Relaxed structures: W4Cr9

In W4Cr9, a fraction x of the W atoms was replaced by Mo. Every composition used one cell of 13 atoms with 4 of these sites, and the atoms and the lattice relaxed.

W4Cr9 (R-3m), relaxed in HSEsol:
{"group": "R-3m", "cell": {"a": 4.653, "c": 25.844}, "sites": [["Cr", "3a", 0, 0, 0], ["Cr", "6c", 0, 0, 0.4595], ["Cr", "18h", 0.0017, 0.5009, 0.4103], ["W", "6c", 0, 0, 0.1672], ["W", "6c", 0, 0, 0.3485]]}

MoW3Cr9 (R3m), relaxed in PBEsol:
{"group": "R3m", "cell": {"a": 4.7, "c": 25.835}, "sites": [["Cr", "3a", 0, 0, 0.4567], ["Cr", "3a", 0, 0, 0.5432], ["Cr", "3a", 0, 0, 0.9999], ["Cr", "9b", 0.0023, 0.5011, 0.4099], ["Cr", "9b", 0.1679, 0.3358, 0.9234], ["Mo", "3a", 0, 0, 0.8324], ["W", "3a", 0, 0, 0.1676], ["W", "3a", 0, 0, 0.3518], ["W", "3a", 0, 0, 0.6484]]}

MoW3Cr9 (R3m), relaxed in r2SCAN+rVV10:
{"group": "R3m", "cell": {"a": 4.708, "c": 25.933}, "sites": [["Cr", "3a", 0, 0, 0.4569], ["Cr", "3a", 0, 0, 0.543], ["Cr", "3a", 0, 0, 0.9999], ["Cr", "9b", 0.0022, 0.5011, 0.4099], ["Cr", "9b", 0.1679, 0.3357, 0.9234], ["Mo", "3a", 0, 0, 0.8325], ["W", "3a", 0, 0, 0.1675], ["W", "3a", 0, 0, 0.3513], ["W", "3a", 0, 0, 0.6488]]}

MoW3Cr9 (R3m), relaxed in HSE06:
{"group": "R3m", "cell": {"a": 4.679, "c": 26.044}, "sites": [["Cr", "3a", 0, 0, 0.4598], ["Cr", "3a", 0, 0, 0.54], ["Cr", "3a", 0, 0, 0.9999], ["Cr", "9b", 0.0018, 0.5009, 0.4105], ["Cr", "9b", 0.1677, 0.3354, 0.9229], ["Mo", "3a", 0, 0, 0.8329], ["W", "3a", 0, 0, 0.1671], ["W", "3a", 0, 0, 0.3482], ["W", "3a", 0, 0, 0.652]]}

MoW3Cr9 (R3m), relaxed in HSEsol:
{"group": "R3m", "cell": {"a": 4.649, "c": 25.844}, "sites": [["Cr", "3a", 0, 0, 0.4595], ["Cr", "3a", 0, 0, 0.5403], ["Cr", "3a", 0, 0, 0.9999], ["Cr", "9b", 0.0017, 0.5009, 0.4104], ["Cr", "9b", 0.1676, 0.3353, 0.923], ["Mo", "3a", 0, 0, 0.8328], ["W", "3a", 0, 0, 0.1673], ["W", "3a", 0, 0, 0.3487], ["W", "3a", 0, 0, 0.6515]]}

Mo2W2Cr9 (R3m), relaxed in PBEsol:
{"group": "R3m", "cell": {"a": 4.699, "c": 25.825}, "sites": [["Cr", "3a", 0, 0, 0.0001], ["Cr", "3a", 0, 0, 0.4571], ["Cr", "3a", 0, 0, 0.5433], ["Cr", "9b", 0.0026, 0.5013, 0.4099], ["Cr", "9b", 0.1677, 0.3354, 0.9234], ["Mo", "3a", 0, 0, 0.1675], ["Mo", "3a", 0, 0, 0.3515], ["W", "3a", 0, 0, 0.6482], ["W", "3a", 0, 0, 0.8323]]}

Mo2W2Cr9 (R3m), relaxed in r2SCAN+rVV10:
{"group": "R3m", "cell": {"a": 4.708, "c": 25.935}, "sites": [["Cr", "3a", 0, 0, 0.4569], ["Cr", "3a", 0, 0, 0.5427], ["Cr", "3a", 0, 0, 0.9999], ["Cr", "9b", 0.0019, 0.501, 0.41], ["Cr", "9b", 0.1679, 0.3359, 0.9234], ["Mo", "3a", 0, 0, 0.6491], ["Mo", "3a", 0, 0, 0.8325], ["W", "3a", 0, 0, 0.1676], ["W", "3a", 0, 0, 0.3513]]}

Mo2W2Cr9 (R3m), relaxed in HSE06:
{"group": "R3m", "cell": {"a": 4.678, "c": 26.055}, "sites": [["Cr", "3a", 0, 0, 0.4601], ["Cr", "3a", 0, 0, 0.5393], ["Cr", "3a", 0, 0, 0.9998], ["Cr", "9b", 0.0016, 0.5008, 0.4105], ["Cr", "9b", 0.1678, 0.3356, 0.9228], ["Mo", "3a", 0, 0, 0.653], ["Mo", "3a", 0, 0, 0.833], ["W", "3a", 0, 0, 0.1672], ["W", "3a", 0, 0, 0.3478]]}

Mo2W2Cr9 (R3m), relaxed in HSEsol:
{"group": "R3m", "cell": {"a": 4.646, "c": 25.871}, "sites": [["Cr", "3a", 0, 0, 0.0002], ["Cr", "3a", 0, 0, 0.4607], ["Cr", "3a", 0, 0, 0.5399], ["Cr", "9b", 0.0022, 0.5011, 0.4105], ["Cr", "9b", 0.1675, 0.3349, 0.9229], ["Mo", "3a", 0, 0, 0.167], ["Mo", "3a", 0, 0, 0.3473], ["W", "3a", 0, 0, 0.6519], ["W", "3a", 0, 0, 0.8327]]}

Mo3WCr9 (R3m), relaxed in PBEsol:
{"group": "R3m", "cell": {"a": 4.699, "c": 25.81}, "sites": [["Cr", "3a", 0, 0, 0.4569], ["Cr", "3a", 0, 0, 0.543], ["Cr", "3a", 0, 0, 0.9999], ["Cr", "9b", 0.0023, 0.5011, 0.4099], ["Cr", "9b", 0.1679, 0.3358, 0.9234], ["Mo", "3a", 0, 0, 0.3518], ["Mo", "3a", 0, 0, 0.6484], ["Mo", "3a", 0, 0, 0.8323], ["W", "3a", 0, 0, 0.1677]]}

Mo3WCr9 (R3m), relaxed in r2SCAN+rVV10:
{"group": "R3m", "cell": {"a": 4.708, "c": 25.941}, "sites": [["Cr", "3a", 0, 0, 0.0001], ["Cr", "3a", 0, 0, 0.4573], ["Cr", "3a", 0, 0, 0.5428], ["Cr", "9b", 0.0023, 0.5011, 0.41], ["Cr", "9b", 0.1677, 0.3354, 0.9233], ["Mo", "3a", 0, 0, 0.1676], ["Mo", "3a", 0, 0, 0.351], ["Mo", "3a", 0, 0, 0.6488], ["W", "3a", 0, 0, 0.8324]]}

Mo3WCr9 (R3m), relaxed in HSE06:
{"group": "R3m", "cell": {"a": 4.676, "c": 26.065}, "sites": [["Cr", "3a", 0, 0, 0.4607], ["Cr", "3a", 0, 0, 0.5392], ["Cr", "3a", 0, 0, 0.9999], ["Cr", "9b", 0.0015, 0.5008, 0.4106], ["Cr", "9b", 0.1676, 0.3352, 0.9228], ["Mo", "3a", 0, 0, 0.347], ["Mo", "3a", 0, 0, 0.6532], ["Mo", "3a", 0, 0, 0.8329], ["W", "3a", 0, 0, 0.1671]]}

Mo3WCr9 (R3m), relaxed in HSEsol:
{"group": "R3m", "cell": {"a": 4.644, "c": 25.875}, "sites": [["Cr", "3a", 0, 0, 0.4605], ["Cr", "3a", 0, 0, 0.5393], ["Cr", "3a", 0, 0, 0.9999], ["Cr", "9b", 0.0015, 0.5008, 0.4105], ["Cr", "9b", 0.1676, 0.3352, 0.9229], ["Mo", "3a", 0, 0, 0.3474], ["Mo", "3a", 0, 0, 0.6529], ["Mo", "3a", 0, 0, 0.8328], ["W", "3a", 0, 0, 0.1672]]}

Mo4Cr9 (R-3m), relaxed in PBEsol:
{"group": "R-3m", "cell": {"a": 4.698, "c": 25.79}, "sites": [["Cr", "3a", 0, 0, 0], ["Cr", "6c", 0, 0, 0.4569], ["Cr", "18h", 0.0024, 0.5012, 0.4099], ["Mo", "6c", 0, 0, 0.1678], ["Mo", "6c", 0, 0, 0.3518]]}

Mo4Cr9 (R-3m), relaxed in r2SCAN+rVV10:
{"group": "R-3m", "cell": {"a": 4.707, "c": 25.935}, "sites": [["Cr", "3a", 0, 0, 0], ["Cr", "6c", 0, 0, 0.4571], ["Cr", "18h", 0.0023, 0.5011, 0.41], ["Mo", "6c", 0, 0, 0.1677], ["Mo", "6c", 0, 0, 0.3512]]}

Mo4Cr9 (R-3m), relaxed in HSE06:
{"group": "R-3m", "cell": {"a": 4.671, "c": 26.078}, "sites": [["Cr", "3a", 0, 0, 0], ["Cr", "6c", 0, 0, 0.4611], ["Cr", "18h", 0.0018, 0.5009, 0.4107], ["Mo", "6c", 0, 0, 0.1671], ["Mo", "6c", 0, 0, 0.3469]]}

Mo4Cr9 (R-3m), relaxed in HSEsol:
{"group": "R-3m", "cell": {"a": 4.638, "c": 25.898}, "sites": [["Cr", "3a", 0, 0, 0], ["Cr", "6c", 0, 0, 0.461], ["Cr", "18h", 0.0018, 0.5009, 0.4106], ["Mo", "6c", 0, 0, 0.1672], ["Mo", "6c", 0, 0, 0.3471]]}
